Relaxed structures: Y3AgCu2

Films of Y3AgCu2 with (110) faces were cut to different thicknesses. Each has the bulk's composition, and bare surfaces. The in-plane lattice was held at the bulk's, and all atoms relaxed.

Y3AgCu2 (P4/mmm), relaxed in r2SCAN (VASP):
{"group": "P4/mmm", "cell": {"a": 3.508, "c": 10.631}, "sites": [["Ag", "1d", 0.5, 0.5, 0.5], ["Cu", "2h", 0.5, 0.5, 0.1617], ["Y", "1a", 0, 0, 0], ["Y", "2g", 0, 0, 0.3211]]}

The (110) surface of Y3AgCu2 (P4/mmm), 4.9 Å film, relaxed in r2SCAN (VASP):
12
Lattice="10.6316 0 0 0 4.9609 0 0 0 15.4546" pbc="T T F"
Y 3.47 2.48 6.434
Y 7.161 2.48 6.434
Y 0 2.48 6.478
Ag 5.316 0 6.743
Cu 1.759 0 6.864
Cu 8.873 0 6.864
Cu 1.759 2.48 8.59
Cu 8.873 2.48 8.59
Ag 5.316 2.48 8.712
Y 0 0 8.976
Y 3.47 0 9.021
Y 7.161 0 9.021

The (110) surface of Y3AgCu2 (P4/mmm), 4.9 Å film, relaxed in PBEsol (VASP):
12
Lattice="10.4837 0 0 0 4.9088 0 0 0 15.4546" pbc="T T F"
Y 3.426 2.454 6.433
Y 7.057 2.454 6.433
Y 0 2.454 6.484
Ag 5.242 0 6.763
Cu 1.742 0 6.881
Cu 8.742 0 6.881
Cu 1.742 2.454 8.574
Cu 8.742 2.454 8.574
Ag 5.242 2.454 8.692
Y 0 0 8.97
Y 3.426 0 9.022
Y 7.057 0 9.022

The (110) surface of Y3AgCu2 (P4/mmm), 7.4 Å film, relaxed in r2SCAN (VASP):
18
Lattice="10.6316 0 0 0 4.9609 0 0 0 17.9091" pbc="T T F"
Y 0 2.48 6.541
Y 3.447 2.48 6.454
Y 7.185 2.48 6.454
Ag 5.316 0 6.624
Cu 1.734 0 6.706
Cu 8.898 0 6.706
Y 0 0 8.955
Y 3.415 0 8.955
Y 7.216 0 8.955
Cu 1.781 2.48 8.955
Ag 5.316 2.48 8.955
Cu 8.85 2.48 8.955
Cu 1.734 0 11.203
Cu 8.898 0 11.203
Ag 5.316 0 11.285
Y 0 2.48 11.368
Y 3.447 2.48 11.455
Y 7.185 2.48 11.455

The (110) surface of Y3AgCu2 (P4/mmm), 7.4 Å film, relaxed in PBEsol (VASP):
18
Lattice="10.4837 0 0 0 4.9088 0 0 0 17.9091" pbc="T T F"
Y 3.404 2.454 6.477
Y 7.08 2.454 6.477
Ag 5.242 0 6.649
Y 0 2.454 6.565
Cu 1.707 0 6.736
Cu 8.776 0 6.736
Y 0 0 8.955
Y 3.374 0 8.955
Y 7.11 0 8.955
Cu 1.752 2.454 8.955
Ag 5.242 2.454 8.955
Cu 8.732 2.454 8.955
Cu 1.707 0 11.173
Cu 8.776 0 11.173
Ag 5.242 0 11.26
Y 0 2.454 11.344
Y 3.404 2.454 11.432
Y 7.08 2.454 11.432

The (110) surface of Y3AgCu2 (P4/mmm), 9.8 Å film, relaxed in r2SCAN (VASP):
24
Lattice="10.6316 0 0 0 4.9609 0 0 0 20.3637" pbc="T T F"
Y 3.453 2.48 6.389
Y 7.178 2.48 6.389
Y 0 2.48 6.48
Ag 5.316 0 6.646
Cu 1.72 0 6.772
Cu 8.911 0 6.772
Cu 1.772 2.48 8.701
Cu 8.86 2.48 8.701
Ag 5.316 2.48 8.793
Y 0 0 9.024
Y 3.419 0 8.983
Y 7.212 0 8.983
Y 0 2.48 11.34
Y 3.419 2.48 11.38
Y 7.212 2.48 11.38
Ag 5.316 0 11.57
Cu 1.772 0 11.663
Cu 8.86 0 11.663
Cu 1.72 2.48 13.592
Cu 8.911 2.48 13.592
Ag 5.316 2.48 13.718
Y 0 0 13.883
Y 3.453 0 13.974
Y 7.178 0 13.974

The (110) surface of Y3AgCu2 (P4/mmm), 9.8 Å film, relaxed in PBEsol (VASP):
24
Lattice="10.4837 0 0 0 4.9088 0 0 0 20.3637" pbc="T T F"
Y 3.407 2.454 6.425
Y 7.076 2.454 6.425
Y 0 2.454 6.517
Ag 5.242 0 6.694
Cu 1.696 0 6.818
Cu 8.788 0 6.818
Cu 1.748 2.454 8.722
Cu 8.736 2.454 8.722
Ag 5.242 2.454 8.791
Y 0 0 9.044
Y 3.38 0 9.008
Y 7.103 0 9.008
Y 0 2.454 11.319
Y 3.38 2.454 11.356
Y 7.103 2.454 11.356
Cu 1.748 0 11.641
Ag 5.242 0 11.573
Cu 8.736 0 11.641
Cu 1.696 2.454 13.546
Cu 8.788 2.454 13.546
Ag 5.242 2.454 13.67
Y 0 0 13.847
Y 3.407 0 13.939
Y 7.076 0 13.939
